Trigonal K2BaMnBr6 from first principles

This crystal was built from Cs2SrMnBr6 (P-3m1) by replacing Sr by Ba, then replacing Cs by K.

How was it computed?
The geometry is from HSE06 (our DFT code, 420 eV cutoff) under symmetry constraints. Values from r2SCAN (our DFT code) and the machine-learned potential MACE-MPA-0 follow a separate relaxation.

Computing times, on virtual CPUs of a shared Intel Xeon server
Method | k-points | One run
HSE06 (our DFT code) | 4×4×3 | 1.7 min on 4 CPUs
r2SCAN (our DFT code) | 4×4×3 | 2.2 min on 1 CPU
SCAN+rVV10 (VASP) | 4×4×3 | not given
B1WC (VASP) | 2×2×2 | not given
MACE-MPA-0 | n/a | under 1 s on 1 CPU
PBEsol+DMFT (w2dynamics) | 6×6×4 | not given
One run is the wall time to compute the 10-atom cell from scratch, at fixed geometry with those k-points, plus any analysis of its bands, orbitals and charges, which differs between methods. DMFT's k-points and times are for primitive cells, which can have fewer atoms, and one run covers its bands and all the iterations of its loop.

A machine-learned potential finds that this structure, once disturbed, distorts and gains at least 42 meV per atom. The formation energy's elemental references include the Br2 molecule and antiferromagnetic fcc Mn. Bulk K2BaMnBr6 was computed with parallel spins. At its relaxed geometry under PBEsol, the lower of two antiparallel starts ends within 15 meV per magnetic atom, so the true order is left open.

Where are the atoms?
The crystal is trigonal (P-3m1). Its primitive cell in POSCAR format:
K2BaMnBr6
1.0
7.7907 0 0
-3.8953 6.7469 0
0 0 7.823
Mn Br Ba K
1 6 1 2
Direct
0 0 0.5
0.1628 0.8372 0.7038
0.8372 0.1628 0.2962
0.1628 0.3256 0.7038
0.8372 0.6744 0.2962
0.6744 0.8372 0.7038
0.3256 0.1628 0.2962
0 0 0
0.3333 0.6667 0.3984
0.6667 0.3333 0.6016

What is known of its stability?
At 0 K, HSE06 finds it unstable, with imaginary vibration at the zone centre (down to 39i cm⁻¹).

What does the calculation predict?
Method | Band gap (eV) | Formation energy (eV/atom) | Spin moment per atom (μB) | Volume per atom (Å³)
HSE06 | 4.12 | −1.867 | 0.50 | 41.12
r2SCAN | 2.97 | −1.957 | 0.50 | 39.92
MACE-MPA-0 | n/a | −1.707 | n/a | 41.87

LDA in the program GPAW disagrees on the band gap, giving 1.66 eV. PBEsol in our DFT code disagrees on the band gap, giving 1.74 eV. Dynamical mean-field theory (PBEsol+DMFT in w2dynamics; U = 6.8 eV and J = 0.76 eV on Mn d; a static U of 3 eV on Br p) describes the paramagnet at 600 K. Such results depend on U and J, and a gap is typically 0.6 eV off. The paramagnet is an insulator, whose states are 27% Mn d just below the gap and 1% just above. It has a gap of about 4.1 eV and unscreened d moments of up to 4.9 μB.